SnV3C2Ge2 (Pmm2)

This crystal was derived from SnSi3C2Ge2 (Pmm2; itself made from SiGe by substitution) by replacing Si by V.

How was it computed?
PBEsol: plane-wave DFT, gave the structure
r2SCAN: meta-GGA DFT, relaxed for itself

Computing times, on virtual CPUs of a shared AMD EPYC server
Method | k-points | One run
PBEsol | 11×10×3 | 2.1 min on 1 CPU
r2SCAN | 11×10×3 | 1.7 min on 2 CPUs
HSE06 | 9×8×3 | 3.8 min on 12 CPUs
One run is the wall time to compute the 8-atom cell from scratch, at fixed geometry with those k-points, plus any analysis of its bands, orbitals and charges, which differs between methods.

A machine-learned potential finds that this structure, once disturbed, distorts and gains at least 210 meV per atom. The formation energy's elemental references include diamond-cubic C. The density of states is a broadened average over interpolated bands, and can be 20% or more from the value at the Fermi level itself. The spins were started parallel, and another order may lie lower.

What does the calculation predict?
Property | Method and value
Formation energy (eV/atom) | PBEsol gives 0.460
Spin moment per atom (μB) | PBEsol gives 0.15, r2SCAN gives 0.35
Volume per atom (Å³) | PBEsol gives 16.75
Density of states at E_F (states/eV per atom) | PBEsol gives 0.83, r2SCAN gives 0.59
Highest phonon at Γ (cm⁻¹) | PBEsol gives 701

It has no band gap in PBEsol, and the states at the Fermi level are mainly V d. The machine-learned potential SevenNet-0 has no result, as it relaxes the crystal to another structure.

What is known of its stability?
At 0 K, PBEsol finds it unstable, with imaginary vibration at the zone centre (down to 46i cm⁻¹). In PBEsol it is unstable against its elements.

Where are the atoms?
The crystal is orthorhombic (Pmm2). Its primitive cell in fractional coordinates:
a, b, c = 3.376, 3.407, 11.648 Å; α, β, γ = 90°, 90°, 90°
C 0 0.5 0.8531
C 0 0.5 0.3814
V 0.5 0.5 0.7738
V 0 0 0.4479
V 0.5 0.5 0.3108
Ge 0.5 0 0.614
Ge 0.5 0 0.1517
Sn 0 0 0.9673